Relaxed structures from a DFT study of Rh on Si's site in Si3N4 (P31c)

They can include metastable forms and reference structures, such as a clean host or a free molecule. Learned potentials proposed many of the starting structures, and made any amorphous part.

A periodic cell (N48RhSi35, charge -5), relaxed in r2SCAN:
84
Lattice="3.8763 -6.7139 5.6197 -7.7525 0 5.6197 -3.8763 -6.7139 -5.6197" pbc="T T T"
N -3.864 -6.745 -3.981
N -2.675 -8.889 -2.642
N -6.332 -6.779 -2.576
N -2.61 -4.647 -2.593
N -1.575 -11.146 -1.331
N -5.101 -9.308 -1.33
N -8.788 -6.417 -1.28
N -1.039 -6.426 -1.256
N -1.166 -2.616 -1.283
Si -3.537 -8.512 -1.16
N -3.84 -6.82 -1.194
N -5.419 -4.614 -1.248
Si -5.472 -6.271 -1.118
Si -2.583 -5.64 -1.131
Si -6.246 -9.593 -0.052
Si -1.363 -10.004 0.007
Si -8.009 -7.295 -0.018
Si -2.329 -2.884 -0.009
N -2.689 -9.061 0.098
Si -0.272 -7.288 0.095
N -6.403 -6.805 0.21
N -2.663 -4.553 0.195
N -5.057 -3.902 1.447
N -1.105 -10.903 1.496
N -5.814 -9.035 1.491
N -8.797 -7.044 1.531
N -4.105 -6.509 1.536
N -1.651 -2.321 1.501
Si 0.354 -11.763 1.621
Si -10.319 -7.871 1.635
N -0.983 -7.005 1.561
Si -3.67 -4.946 1.589
Si -1.627 -0.588 1.645
Si -5.517 -7.318 1.663
Rh -3.047 -8.217 2.209
N -3.769 -11.204 2.535
N -7.762 -4.48 2.486
N 0.013 -4.481 2.535
Si -4.887 -9.861 2.735
Si -6.176 -3.777 2.722
Si -4.073 -12.854 2.832
Si -7.992 -6.182 2.837
Si -0.242 -6.205 2.786
Si 1.595 -3.85 2.807
Si -9.113 -3.452 2.809
Si -1.36 -3.457 2.79
Si -2.163 -10.584 2.855
N -6.396 -11.277 2.991
N 1.438 -6.693 3.05
N -2.669 -4.562 2.985
N -6.392 -6.741 3.061
N -6.562 -2.105 3.051
N -2.039 -9.159 3.703
N -5.64 -4.387 4.295
Si -6.408 -12.249 4.391
N -5.005 -9.32 4.414
Si -3.513 -8.336 4.373
N -1.013 -6.334 4.374
Si -5.541 -6.129 4.448
Si 2.279 -6.134 4.444
Si -2.592 -5.572 4.401
Si -7.45 -1.691 4.452
N -3.93 -6.599 4.581
N -3.955 -2.255 5.203
Si -1.48 -9.833 5.33
N -7.744 -8.972 5.333
N 0.025 -8.889 5.329
Si -6.165 -9.603 5.618
Si -0.223 -7.221 5.63
Si -5.262 -3.3 5.579
N -6.49 -11.311 5.838
N -6.34 -6.737 5.838
N 1.442 -6.707 5.845
N -2.679 -4.557 5.795
N -6.533 -2.135 5.83
N -2.728 -8.729 5.932
N -5.026 -4.082 7.123
N -5.586 -9.02 7.184
N -1.019 -6.98 7.174
Si -2.571 -7.784 7.294
Si -5.511 -7.268 7.258
N -3.884 -6.656 7.331
Si -3.498 -4.956 7.279
N -3.846 -6.706 10.101

A periodic cell (N48RhSi35, charge -4, atomic moments summing to 0.9 μB), relaxed in r2SCAN:
84
Lattice="3.8763 -6.7139 5.6197 -7.7525 0 5.6197 -3.8763 -6.7139 -5.6197" pbc="T T T"
N -3.865 -6.74 -3.981
N -2.656 -8.872 -2.605
N -6.329 -6.754 -2.585
N -2.606 -4.644 -2.593
N -1.582 -11.129 -1.306
N -5.11 -9.304 -1.333
N -8.788 -6.404 -1.288
N -1.025 -6.42 -1.263
N -1.166 -2.607 -1.285
N -3.841 -6.806 -1.197
N -5.434 -4.583 -1.249
Si -3.553 -8.503 -1.142
Si -5.471 -6.252 -1.129
Si -2.57 -5.636 -1.136
Si -6.254 -9.602 -0.064
Si -1.389 -9.989 0.037
Si -8.015 -7.293 -0.026
Si -2.328 -2.879 -0.012
Si -0.242 -7.264 0.078
N -2.752 -9.072 0.163
N -6.405 -6.802 0.193
N -2.659 -4.549 0.188
N -1.115 -10.875 1.53
N -5.782 -9.041 1.478
N -8.796 -7.038 1.525
N -0.943 -6.971 1.54
N -4.106 -6.509 1.497
N -5.043 -3.912 1.459
N -1.659 -2.317 1.502
Si 0.342 -11.756 1.633
Si -5.525 -7.314 1.632
Si -3.652 -4.947 1.58
Si -1.626 -0.586 1.643
Si -10.316 -7.868 1.65
Rh -2.978 -8.131 2.149
N -3.787 -11.177 2.539
N -7.751 -4.475 2.493
N 0.024 -4.46 2.54
Si -6.164 -3.782 2.737
Si -4.07 -12.847 2.823
Si -5.027 -9.965 2.752
Si -7.986 -6.176 2.826
Si -0.215 -6.181 2.777
Si 1.603 -3.834 2.824
Si -9.108 -3.452 2.812
Si -1.359 -3.452 2.787
Si -2.185 -10.555 2.877
N -6.408 -11.273 2.985
N -6.382 -6.747 3.037
N 1.457 -6.672 3.041
N -2.656 -4.578 2.979
N -6.54 -2.108 3.077
N -2.114 -9.104 3.732
N -5.6 -4.413 4.296
Si -6.413 -12.253 4.404
N -5.047 -9.34 4.4
Si -3.548 -8.44 4.445
N -0.992 -6.337 4.361
Si -5.506 -6.159 4.411
Si 2.284 -6.122 4.447
Si -2.564 -5.589 4.389
N -3.872 -6.692 4.465
Si -7.446 -1.692 4.466
N -3.959 -2.256 5.21
N -7.771 -8.96 5.338
N 0.017 -8.891 5.324
Si -1.466 -9.852 5.384
Si -6.201 -9.599 5.633
Si -0.211 -7.219 5.623
Si -5.263 -3.308 5.587
N -6.514 -11.304 5.838
N -6.294 -6.756 5.809
N 1.447 -6.706 5.841
N -2.7 -4.575 5.78
N -6.537 -2.144 5.848
N -2.759 -8.795 5.983
N -5.024 -4.083 7.136
N -5.592 -9.022 7.183
N -1.02 -6.978 7.165
Si -2.561 -7.8 7.311
Si -5.505 -7.273 7.256
N -3.873 -6.669 7.305
Si -3.514 -4.97 7.264
N -3.843 -6.703 10.092

A periodic cell (N48RhSi35, charge -3), relaxed in r2SCAN:
84
Lattice="3.8763 -6.7139 5.6197 -7.7525 0 5.6197 -3.8763 -6.7139 -5.6197" pbc="T T T"
Si -5.467 -7.003 -3.974
N -3.724 -6.839 -4.002
N -2.613 -8.881 -2.58
N -2.631 -4.571 -2.597
N -6.421 -6.819 -2.495
N -1.567 -11.254 -1.458
N -4.992 -9.322 -1.275
N -1.031 -6.329 -1.272
N -5.605 -4.346 -1.274
N -1.155 -2.625 -1.274
Si -3.51 -8.383 -1.172
N -3.896 -6.662 -1.212
N -8.812 -6.389 -1.245
Si -5.53 -6.084 -1.192
Si -2.577 -5.544 -1.158
Si -6.133 -9.584 -0.004
Si -7.941 -7.249 -0.012
Si -0.27 -7.236 0.016
Si -5.258 -3.251 -0.015
Si -2.301 -2.807 0.044
N -2.659 -8.616 0.225
N -6.315 -6.691 0.232
N -2.673 -4.522 0.225
Rh -1.335 -10.133 0.514
N -5.57 -9.003 1.549
N -8.718 -7.06 1.541
N -1.051 -6.923 1.55
N -5.037 -4.055 1.526
N -1.676 -2.217 1.545
Si -10.227 -7.933 1.644
Si -5.487 -7.26 1.647
Si -3.557 -4.967 1.65
Si 0.345 -11.853 1.671
Si -2.545 -7.81 1.669
N -3.882 -6.648 1.691
N -1.359 -11.753 1.777
N -3.877 -11.171 2.535
N -7.753 -4.466 2.481
N 0.012 -4.448 2.482
Si -2.227 -10.491 2.68
Si -4.106 -12.857 2.845
Si -5.209 -10.139 2.835
Si -7.97 -6.157 2.82
Si -0.214 -6.129 2.813
Si 1.624 -3.854 2.836
Si -6.183 -3.81 2.786
Si -9.111 -3.423 2.799
Si -1.326 -3.376 2.782
N -6.495 -11.309 3.024
N 1.365 -6.805 3.007
N -6.326 -6.669 3.035
N -2.626 -4.545 3.035
N -6.545 -2.13 3.023
N -2.736 -8.79 3.069
N -1.033 -6.376 4.349
N -5.542 -4.383 4.303
N -5.072 -9.317 4.373
Si 2.241 -6.162 4.378
Si -2.557 -5.557 4.449
Si -6.485 -12.293 4.457
Si -3.602 -8.395 4.475
N -3.884 -6.675 4.49
Si -5.513 -6.112 4.46
Si -7.428 -1.717 4.465
N -0.028 -8.938 5.314
N -7.753 -8.847 5.266
N -3.831 -2.221 5.278
Si -6.269 -9.576 5.628
Si -0.225 -7.251 5.619
Si -5.172 -3.273 5.577
N 1.418 -6.799 5.755
N -6.348 -6.67 5.842
N -2.655 -4.555 5.846
N -6.454 -2.154 5.808
N -6.566 -11.287 5.857
N -2.656 -8.799 5.857
N -5.544 -9.023 7.133
N -5.019 -4.068 7.098
Si -5.535 -7.291 7.241
N -1.043 -6.989 7.158
Si -2.571 -7.808 7.27
N -3.896 -6.694 7.276
Si -3.572 -4.989 7.273
N -3.871 -6.756 10.071

A periodic cell (N48RhSi35, charge -3), relaxed in r2SCAN:
84
Lattice="3.8763 -6.7139 5.6197 -7.7525 0 5.6197 -3.8763 -6.7139 -5.6197" pbc="T T T"
Si -5.479 -7.004 -3.971
N -3.733 -6.831 -4.003
N -2.618 -8.895 -2.588
N -2.627 -4.578 -2.592
N -6.43 -6.84 -2.478
N -1.583 -11.277 -1.501
N -4.987 -9.343 -1.277
N -1.019 -6.316 -1.279
N -5.599 -4.378 -1.263
N -1.153 -2.636 -1.281
N -3.873 -6.706 -1.189
N -8.83 -6.358 -1.222
Si -5.516 -6.12 -1.179
Si -2.57 -5.56 -1.157
Si -3.48 -8.442 -1.143
Si -6.135 -9.593 -0.013
Si -7.947 -7.249 -0.008
Si -0.226 -7.215 -0.015
Si -5.243 -3.273 -0.013
Si -2.297 -2.821 0.041
N -6.314 -6.707 0.24
N -2.671 -4.537 0.222
N -2.643 -8.774 0.259
Rh -1.07 -10.149 0.448
N -5.573 -9.018 1.545
N -8.725 -7.06 1.542
N -1.04 -6.945 1.512
N -5.028 -4.078 1.526
N -1.676 -2.223 1.54
Si -10.238 -7.931 1.645
Si -2.522 -7.853 1.636
Si -5.479 -7.278 1.648
Si -3.548 -4.995 1.644
Si 0.296 -11.838 1.713
N -3.861 -6.688 1.674
N -1.397 -11.761 1.802
N -3.877 -11.186 2.516
N -7.752 -4.471 2.465
N 0.003 -4.465 2.455
Si -2.228 -10.546 2.692
Si -5.207 -10.156 2.822
Si -7.961 -6.162 2.813
Si -0.215 -6.149 2.791
Si 1.616 -3.868 2.805
Si -6.179 -3.819 2.779
Si -9.111 -3.428 2.79
Si -1.325 -3.385 2.773
Si -4.114 -12.866 2.855
N -6.5 -11.313 3.015
N -2.675 -8.831 3.046
N 1.356 -6.836 2.998
N -6.31 -6.667 3.029
N -2.62 -4.562 3.027
N -6.542 -2.137 3.016
N -1.03 -6.394 4.334
N -5.532 -4.386 4.293
N -5.02 -9.357 4.363
Si 2.222 -6.174 4.367
Si -2.548 -5.57 4.44
Si -6.529 -12.285 4.453
Si -3.561 -8.422 4.451
N -3.865 -6.702 4.466
Si -5.489 -6.115 4.452
Si -7.43 -1.725 4.458
N -7.666 -8.771 5.099
N -0.022 -8.952 5.313
N -3.833 -2.219 5.268
Si -6.25 -9.533 5.597
Si -0.225 -7.264 5.614
Si -5.173 -3.271 5.567
N -6.718 -11.228 5.841
N -2.636 -8.811 5.849
N 1.412 -6.803 5.755
N -6.319 -6.633 5.849
N -2.656 -4.565 5.833
N -6.455 -2.151 5.802
N -5.53 -9.025 7.116
N -5.016 -4.072 7.08
Si -5.524 -7.291 7.236
N -1.038 -6.999 7.159
Si -2.565 -7.816 7.262
N -3.887 -6.7 7.269
Si -3.574 -4.993 7.261
N -3.886 -6.767 10.063

A periodic cell (N48RhSi35, charge -5), relaxed in r2SCAN:
84
Lattice="3.8763 -6.7139 5.6197 -7.7525 0 5.6197 -3.8763 -6.7139 -5.6197" pbc="T T T"
N -3.945 -6.677 -3.976
N -2.929 -8.777 -2.674
N -6.443 -6.689 -2.569
N -2.617 -4.659 -2.573
N -1.187 -2.732 -1.25
N -5.136 -9.345 -1.243
N -3.964 -6.693 -1.158
N -8.843 -6.434 -1.213
N -1.063 -6.411 -1.233
Si -5.593 -6.134 -1.176
N -5.632 -4.398 -1.203
Si -3.635 -8.426 -1.132
Si -2.612 -5.619 -1.148
Rh -1.574 -10.508 -0.684
Si -6.25 -9.663 0.049
Si -8.027 -7.271 0.012
Si -0.234 -7.343 0.018
Si -5.275 -3.284 0.033
Si -2.351 -2.897 0.026
N -2.759 -8.793 0.215
N -2.717 -4.595 0.248
N -6.375 -6.746 0.254
Si 0.282 -11.686 1.625
N -5.625 -9.051 1.576
Si -2.57 -7.89 1.6
Si -10.417 -7.813 1.602
N -8.824 -7.07 1.571
N -1.052 -7.027 1.554
N -5.058 -4.101 1.564
N -1.771 -2.314 1.564
N -1.053 -10.746 1.663
Si -5.536 -7.313 1.665
N -3.912 -6.728 1.692
Si -3.594 -5.042 1.677
Si -1.711 -0.54 1.667
N -3.722 -11.137 2.457
N -7.771 -4.52 2.5
N -0.094 -4.476 2.481
Si -4.307 -12.741 2.826
N -6.011 -11.645 2.832
Si -2.184 -10.497 2.804
Si -5.098 -10.188 2.793
Si -8.029 -6.204 2.847
Si -0.244 -6.161 2.836
Si -6.214 -3.855 2.825
Si -9.136 -3.487 2.806
Si -1.412 -3.44 2.841
Si 1.473 -3.741 2.899
N -6.584 -2.184 3.037
N -2.65 -8.815 3.062
N -6.361 -6.701 3.054
N 1.377 -6.712 3.066
N -2.696 -4.613 3.072
N -8.101 -11.517 3.719
N -5.007 -9.39 4.349
N -5.598 -4.418 4.349
Si -6.626 -12.286 4.429
N -1.076 -6.401 4.377
Si -3.579 -8.434 4.461
N -3.915 -6.735 4.493
Si -5.543 -6.154 4.502
Si 2.304 -6.01 4.458
Si -2.616 -5.582 4.538
Si -7.479 -1.797 4.49
N -7.659 -8.889 5.196
N -0.051 -8.979 5.303
N -3.918 -2.248 5.345
Si -6.24 -9.629 5.619
Si -0.237 -7.272 5.637
Si -5.251 -3.304 5.653
N 1.39 -6.813 5.828
N -6.432 -11.328 5.895
N -2.673 -8.839 5.872
N -6.356 -6.678 5.9
N -2.807 -4.591 5.905
N -6.534 -2.175 5.851
N -5.575 -9.043 7.175
N -1.054 -7.077 7.158
N -5.159 -4.063 7.159
Si -2.608 -7.831 7.292
Si -5.545 -7.3 7.31
N -3.921 -6.73 7.328
Si -3.728 -4.975 7.624
N -3.907 -6.908 10.231

A periodic cell (N96RhSi71, charge -1, atomic moments summing to 1.7 μB), relaxed in r2SCAN:
168
Lattice="0 13.4278 0 11.6288 6.7139 0 -3.8763 6.7139 -11.2395" pbc="T T T"
Rh 6.706 16.762 -11.212
Si 2.528 23.571 -11.231
Si 5.446 23.962 -11.237
N -2.854 8.928 -11.06
N 1.256 11.313 -11.014
N 5.303 13.372 -11.035
N -2.432 13.531 -10.979
N 1.208 15.565 -11.02
N -2.617 18.007 -11.026
N 5.153 18.087 -11.034
N 1.427 20.119 -11.018
N 5.069 22.277 -11.021
N 2.721 9.33 -9.699
N -1.683 11.128 -9.719
N 2.852 13.121 -9.704
N -1.149 16.057 -9.712
N 2.18 17.824 -9.7
N -1.027 19.838 -9.708
N 6.746 19.845 -9.7
N 6.063 24.533 -9.705
Si 1.323 12.306 -9.593
Si 6.121 12.849 -9.599
Si -1.627 12.873 -9.597
N 0.01 13.429 -9.586
N 7.769 13.388 -9.602
Si 0.316 15.132 -9.595
Si -2.549 18.998 -9.605
Si 5.218 18.994 -9.615
Si 2.258 19.559 -9.596
N 3.886 20.133 -9.58
Si 4.191 21.83 -9.593
Si 8.029 15.091 -9.533
N 6.536 15.835 -9.448
N 0.007 8.953 -8.756
N 3.839 15.657 -8.694
N 7.753 22.379 -8.74
Si -0.22 7.265 -8.429
Si 1.576 9.603 -8.431
Si -1.343 9.99 -8.445
Si 3.651 13.966 -8.414
Si -2.303 16.314 -8.441
Si 2.506 16.702 -8.415
Si 7.535 20.692 -8.423
Si 6.4 23.411 -8.429
Si 5.4 16.303 -8.341
N -2.587 8.804 -8.218
N 1.206 11.29 -8.209
N -2.452 13.447 -8.204
N 5.284 13.414 -8.194
N 1.225 15.546 -8.199
N -2.661 17.999 -8.214
N 5.085 18.007 -8.195
N 1.424 20.163 -8.212
N 5.122 22.253 -8.209
N -1.021 7.018 -6.893
N 2.178 9.026 -6.895
N -1.165 10.803 -6.909
N 6.592 10.806 -6.896
N 2.832 13.716 -6.887
N -1.688 15.738 -6.915
N 2.705 17.535 -6.889
N 6.722 20.442 -6.897
Si 2.242 7.291 -6.784
Si 0.308 11.723 -6.786
Si 8.062 11.729 -6.798
N -0.006 13.424 -6.778
N 7.744 13.432 -6.796
Si -1.634 14.005 -6.785
Si 6.104 13.998 -6.772
Si 1.31 14.549 -6.779
Si 9.074 14.541 -6.786
N 5.977 15.724 -6.794
Si 4.184 18.445 -6.785
N 3.872 20.146 -6.775
Si 5.193 21.261 -6.787
N 3.87 11.184 -5.928
N 0.004 17.909 -5.944
N 7.738 17.886 -5.927
Si -1.351 16.878 -5.654
Si -0.22 6.162 -5.614
Si 2.521 10.151 -5.62
Si 5.446 10.535 -5.617
Si 3.645 12.868 -5.609
Si 6.378 16.863 -5.581
Si 1.568 17.249 -5.615
Si 9.317 17.235 -5.633
Si 7.518 19.577 -5.623
N 1.422 6.693 -5.394
N 5.083 8.847 -5.403
N 1.243 11.312 -5.402
N 9.005 11.327 -5.423
N 5.291 13.38 -5.387
N 1.209 15.561 -5.395
N 8.952 15.551 -5.407
N 5.101 18.025 -5.39
N 9.165 20.101 -5.413
N -1.176 16.044 -4.151
N -1.028 6.404 -4.081
N 2.718 9.327 -4.095
N 6.056 11.106 -4.083
N 2.836 13.118 -4.076
N 6.595 16.048 -4.057
N 2.18 17.825 -4.079
N 9.962 17.795 -4.117
N 6.701 19.826 -4.103
Si 2.241 6.133 -3.967
N 3.868 6.711 -3.967
Si 4.191 8.411 -3.978
Si 1.301 12.305 -3.975
Si 9.064 12.296 -3.982
Si 6.115 12.837 -3.963
N -0.023 13.422 -3.974
N 7.744 13.423 -3.98
Si 0.283 15.13 -3.982
Si 8.06 15.123 -3.978
Si 5.182 19.017 -3.978
Si 9.981 19.524 -3.996
N 7.718 8.914 -3.2
N 0.008 8.95 -3.141
N 3.88 15.659 -3.136
Si 9.295 9.563 -2.871
Si 7.524 7.232 -2.825
Si -0.217 7.268 -2.808
Si 1.577 9.601 -2.822
Si 6.408 9.968 -2.818
Si 3.639 13.981 -2.799
Si 5.447 16.314 -2.795
Si 2.529 16.688 -2.815
Si 10.28 16.687 -2.821
N 1.432 6.748 -2.582
N 5.111 8.824 -2.587
N 1.208 11.283 -2.597
N 8.938 11.257 -2.631
N 5.282 13.44 -2.58
N 1.238 15.539 -2.607
N 8.992 15.544 -2.6
N 5.102 18.006 -2.591
N 9.109 20 -2.611
N 9.907 8.848 -1.499
N 2.784 4.041 -1.274
N 6.722 7.014 -1.28
N 2.211 9.04 -1.296
N 6.613 10.782 -1.282
N 2.828 13.773 -1.25
N 10.606 13.812 -1.275
N 6.053 15.731 -1.266
N 10.473 17.495 -1.28
Si 4.215 5.007 -1.168
N 3.884 6.706 -1.16
Si 9.971 7.214 -1.234
Si 2.263 7.311 -1.161
Si 5.197 7.835 -1.165
Si 0.319 11.697 -1.166
Si 8.112 11.695 -1.164
N -0.006 13.382 -1.17
N 7.754 13.415 -1.185
Si 6.13 13.992 -1.166
Si 1.256 14.553 -1.181
Si 9.051 14.556 -1.171
N 0.196 4.71 -0.534
N 3.89 11.199 -0.322
N 7.747 17.893 -0.311
Si 1.597 3.886 -0.032
Si 7.534 6.156 -0.002
Si 2.547 10.154 -0.011
Si 5.465 10.538 -0.006
Si 3.658 12.886 0
Si 11.427 12.978 -0.004

A periodic cell (N96RhSi71, charge +1), relaxed in r2SCAN:
168
Lattice="0 13.4278 0 11.6288 6.7139 0 -3.8763 6.7139 -11.2395" pbc="T T T"
Si 7.518 19.724 -11.215
N -2.862 8.919 -11.076
N 1.256 11.309 -11.022
N 5.303 13.398 -11.037
N -2.443 13.452 -11.011
N 1.205 15.565 -11.025
N -2.622 18.014 -11.025
N 5.164 18.042 -11.041
N 1.423 20.12 -11.021
N 5.08 22.271 -11.03
N 2.726 9.328 -9.708
N -1.672 11.116 -9.701
N 2.851 13.12 -9.712
N -1.158 16.046 -9.717
N 2.184 17.826 -9.712
N -1.039 19.855 -9.715
N 6.73 19.85 -9.689
N 6.063 24.533 -9.714
Si 1.32 12.305 -9.599
Si 6.113 12.834 -9.604
Si -1.622 12.869 -9.589
N 0.005 13.429 -9.595
N 7.753 13.409 -9.604
Si 0.315 15.132 -9.6
Si -2.552 19.003 -9.605
Si 5.204 19.005 -9.606
Si 2.252 19.559 -9.6
N 3.884 20.13 -9.6
Si 4.195 21.833 -9.6
Si 8.083 15.082 -9.536
N 6.608 16.015 -9.531
N 0.011 8.949 -8.753
N 3.854 15.666 -8.733
N 7.754 22.379 -8.746
Si -0.215 7.261 -8.43
Si 1.585 9.604 -8.434
Si -1.321 9.988 -8.416
Si 3.649 13.972 -8.431
Si -2.302 16.316 -8.441
Si 5.381 16.335 -8.352
Si 2.504 16.709 -8.428
Si 7.535 20.701 -8.409
Si 6.4 23.412 -8.433
N -2.59 8.814 -8.212
N 1.202 11.289 -8.217
N -2.454 13.444 -8.208
N 5.301 13.458 -8.222
N 1.236 15.545 -8.211
N -2.662 18.003 -8.22
N 5.08 18.02 -8.198
N 1.425 20.16 -8.215
N 5.126 22.25 -8.216
N -1.018 7.015 -6.897
N 2.182 9.028 -6.899
N -1.157 10.807 -6.897
N 6.589 10.811 -6.904
N 2.846 13.729 -6.9
N -1.687 15.739 -6.914
N 6.032 15.735 -6.861
N 2.71 17.528 -6.898
N 6.722 20.447 -6.894
Si 2.243 7.296 -6.787
Si 0.317 11.728 -6.786
Si 8.063 11.725 -6.8
N 0.001 13.426 -6.784
N 7.752 13.43 -6.798
Si -1.627 14.007 -6.789
Si 6.117 14 -6.783
Si 1.316 14.549 -6.791
Si 9.083 14.534 -6.776
Si 4.177 18.453 -6.78
N 3.871 20.148 -6.78
Si 5.19 21.265 -6.787
N 3.872 11.19 -5.937
N 0.003 17.903 -5.941
N 7.746 17.895 -5.937
Si -1.352 16.874 -5.651
Si -0.216 6.158 -5.619
Si 2.524 10.154 -5.625
Si 5.444 10.537 -5.625
Si 3.65 12.874 -5.619
Si 6.392 16.871 -5.604
Si 1.569 17.249 -5.621
Si 9.32 17.244 -5.626
Si 7.526 19.584 -5.625
N 1.422 6.692 -5.401
N 5.082 8.85 -5.405
N 1.247 11.316 -5.403
N 8.998 11.317 -5.419
N 5.295 13.398 -5.402
N 1.208 15.561 -5.407
N 8.957 15.558 -5.408
N 5.108 18.024 -5.4
N 9.171 20.111 -5.415
N -1.028 6.406 -4.089
N 2.714 9.327 -4.098
N 6.054 11.112 -4.091
N 2.844 13.123 -4.083
N -1.181 16.034 -4.133
N 6.593 16.045 -4.084
N 2.185 17.824 -4.086
N 9.946 17.812 -4.102
N 6.711 19.822 -4.101
Si 2.245 6.132 -3.979
N 3.872 6.709 -3.973
Si 4.186 8.411 -3.984
Si 1.314 12.304 -3.979
Si 9.067 12.304 -3.991
Si 6.117 12.842 -3.977
N -0.01 13.424 -3.973
N 7.748 13.423 -3.983
Si 0.294 15.128 -3.999
Si 8.061 15.124 -3.984
Si 5.185 19.014 -3.982
Si 9.994 19.541 -4.004
N 7.707 8.928 -3.189
N 0.004 8.951 -3.137
N 3.881 15.662 -3.132
Si 9.262 9.591 -2.906
Si 7.508 7.245 -2.828
Si -0.218 7.27 -2.823
Si 1.576 9.602 -2.825
Si 6.382 9.98 -2.822
Si 3.654 13.981 -2.811
Si 5.454 16.312 -2.808
Si 2.531 16.686 -2.83
Si 10.277 16.693 -2.821
N 1.42 6.725 -2.588
N 5.104 8.827 -2.592
N 1.214 11.287 -2.597
N 8.958 11.271 -2.621
N 5.29 13.441 -2.59
N 1.225 15.549 -2.607
N 8.992 15.542 -2.603
N 5.096 18.001 -2.596
N 9.14 20.099 -2.62
N 9.889 8.907 -1.439
N 2.76 4.062 -1.284
N 6.721 7.018 -1.284
N 2.193 9.03 -1.291
N 6.606 10.787 -1.285
N 2.839 13.773 -1.26
N 10.599 13.77 -1.285
N 6.068 15.732 -1.279
N 10.471 17.51 -1.284
Si 4.222 5.015 -1.175
N 3.88 6.708 -1.166
Si 9.993 7.192 -1.219
Si 2.259 7.302 -1.181
Si 5.192 7.839 -1.17
Si 0.324 11.694 -1.171
Si 8.089 11.7 -1.179
N 0.005 13.394 -1.174
N 7.754 13.409 -1.178
Si 6.124 13.995 -1.17
Si 1.285 14.54 -1.206
Si 9.047 14.553 -1.181
N 0.133 4.624 -0.338
N 3.881 11.198 -0.32
N 7.754 17.899 -0.317
Si 1.663 3.852 0
Si 7.527 6.158 -0.008
Rh 10.546 10 -0.031
Si 2.539 10.15 -0.011
Si 5.455 10.538 -0.009
Si 3.657 12.883 0
Si 6.409 16.857 -0.001
Si 9.324 17.242 -0.006
